Relaxed structures: TaV2

In TaV2, every Ta atom was replaced by Mo or W. Each began in the structure of TaV2, and the atoms and the lattice relaxed within its symmetry.

MoV2 (Fd-3m), relaxed in PBEsol (our DFT code):
{"group": "Fd-3m", "origin": 2, "cell": {"a": 6.93}, "sites": [["Mo", "8b", 0.125, 0.125, 0.625], ["V", "16c", 0, 0, 0]]}

MoV2 (Fd-3m), held on the lattice of TaV2, relaxed in PBEsol (our DFT code):
{"group": "Fd-3m", "origin": 2, "cell": {"a": 7.05}, "sites": [["Mo", "8b", 0.125, 0.125, 0.625], ["V", "16c", 0, 0, 0]]}

MoV2 (Fd-3m), held on the lattice of TaV2, relaxed in PBE (Quantum ESPRESSO):
{"group": "Fd-3m", "origin": 2, "cell": {"a": 7.131}, "sites": [["Mo", "8b", 0.125, 0.125, 0.625], ["V", "16c", 0, 0, 0]]}

MoV2 (Fd-3m), held on the lattice of TaV2, relaxed in r2SCAN (our DFT code):
{"group": "Fd-3m", "origin": 2, "cell": {"a": 7.099}, "sites": [["Mo", "8b", 0.125, 0.125, 0.625], ["V", "16c", 0, 0, 0]]}
